Relaxed structures: TaMoS3Se

The amount of As in TaMoS3Se was varied, by putting it in place of one S atom (site 2 of 3) in cells of 24 and 12 atoms. In each cell the atoms and the lattice relaxed.

TaMoS3Se (P3m1), relaxed in LDA (SIESTA):
{"group": "P3m1", "cell": {"a": 3.236, "c": 12.01}, "sites": [["Mo", "1c", "2/3", "1/3", 0.7411], ["S", "1b", "1/3", "2/3", 0.616], ["S", "1c", "2/3", "1/3", 0.1227], ["S", "1c", "2/3", "1/3", 0.3835], ["Se", "1b", "1/3", "2/3", 0.8834], ["Ta", "1b", "1/3", "2/3", 0.2532]]}

As substituting for S (site 2 of 3) in TaMoS3Se (P3m1), 8.33% As, relaxed in r2SCAN+D3(BJ) (VASP):
{"group": "P3m1", "cell": {"a": 6.603, "c": 12.29}, "sites": [["As", "1a", 0, 0, 0.6098], ["Mo", "1c", "2/3", "1/3", 0.7412], ["Mo", "3d", 0.1689, 0.3378, 0.7413], ["S", "1c", "2/3", "1/3", 0.1243], ["S", "1c", "2/3", "1/3", 0.3848], ["S", "3d", 0.1674, 0.3349, 0.3795], ["S", "3d", 0.1681, 0.3363, 0.1289], ["S", "3d", 0.5001, 0.0001, 0.6216], ["Se", "1a", 0, 0, 0.8744], ["Se", "3d", 0.5011, 0.0023, 0.8785], ["Ta", "1a", 0, 0, 0.2528], ["Ta", "3d", 0.5053, 0.0107, 0.2545]]}

As substituting for S (site 2 of 3) in TaMoS3Se (P3m1), 8.33% As, relaxed in PBE+D3(BJ) (GPAW):
{"group": "P3m1", "cell": {"a": 6.546, "c": 12.012}, "sites": [["As", "1a", 0, 0, 0.6035], ["Mo", "1c", "2/3", "1/3", 0.7422], ["Mo", "3d", 0.1689, 0.3378, 0.7417], ["S", "1c", "2/3", "1/3", 0.1227], ["S", "1c", "2/3", "1/3", 0.3861], ["S", "3d", 0.1657, 0.3313, 0.3847], ["S", "3d", 0.1674, 0.3349, 0.1224], ["S", "3d", 0.5003, 0.0006, 0.6181], ["Se", "1a", 0, 0, 0.879], ["Se", "3d", 0.5008, 0.0017, 0.8836], ["Ta", "1a", 0, 0, 0.2512], ["Ta", "3d", 0.5006, 0.0013, 0.2544]]}

As substituting for S (site 2 of 3) in TaMoS3Se (P3m1), 8.33% As, relaxed in LDA (SIESTA):
{"group": "P3m1", "cell": {"a": 6.502, "c": 11.921}, "sites": [["As", "1a", 0, 0, 0.6006], ["Mo", "1c", "2/3", "1/3", 0.7414], ["Mo", "3d", 0.1687, 0.3374, 0.741], ["S", "1c", "2/3", "1/3", 0.1225], ["S", "1c", "2/3", "1/3", 0.387], ["S", "3d", 0.166, 0.332, 0.3843], ["S", "3d", 0.1677, 0.3355, 0.1234], ["S", "3d", 0.5001, 0.0002, 0.6168], ["Se", "1a", 0, 0, 0.8809], ["Se", "3d", 0.5006, 0.0013, 0.8852], ["Ta", "1a", 0, 0, 0.2513], ["Ta", "3d", 0.5019, 0.0037, 0.2547]]}

As substituting for S (site 2 of 3) in TaMoS3Se (P3m1), 16.7% As, relaxed in r2SCAN+D3(BJ) (VASP):
12
Lattice="1.648 -2.8543 0 -3.2959 0 0 0 0 -24.8011" pbc="T T T"
Se -1.648 -0.951 -23.302
Mo 0 -1.903 -21.629
S -1.648 -0.951 -20.135
S 0 -1.903 -17.114
Ta -1.648 -0.951 -15.555
S 0 -1.903 -13.995
Se -1.648 -0.951 -10.909
Mo 0 -1.903 -9.221
As -1.648 -0.951 -7.565
S 0 -1.903 -4.686
Ta -1.648 -0.951 -3.123
S 0 -1.903 -1.572

As substituting for S (site 2 of 3) in TaMoS3Se (P3m1), 16.7% As, relaxed in PBE+D3(BJ) (GPAW):
12
Lattice="1.6318 -2.8264 0 -3.2636 0 0 0 0 -24.2151" pbc="T T T"
Se -1.632 -0.942 -22.808
Mo 0 -1.884 -21.115
S -1.632 -0.942 -19.611
S 0 -1.884 -16.767
Ta -1.632 -0.942 -15.187
S 0 -1.884 -13.606
Se -1.632 -0.942 -10.725
Mo 0 -1.884 -9.032
As -1.632 -0.942 -7.298
S 0 -1.884 -4.629
Ta -1.632 -0.942 -3.041
S 0 -1.884 -1.47

As substituting for S (site 2 of 3) in TaMoS3Se (P3m1), 16.7% As, relaxed in LDA (SIESTA):
12
Lattice="1.6209 -2.8074 0 -3.2417 0 0 0 0 -24.082" pbc="T T T"
Se -1.621 -0.936 -22.682
Mo 0 -1.872 -20.975
S -1.621 -0.936 -19.474
S 0 -1.872 -16.69
Ta -1.621 -0.936 -15.125
S 0 -1.872 -13.562
Se -1.621 -0.936 -10.706
Mo 0 -1.872 -8.999
As -1.621 -0.936 -7.256
S 0 -1.872 -4.574
Ta -1.621 -0.936 -3.002
S 0 -1.872 -1.447
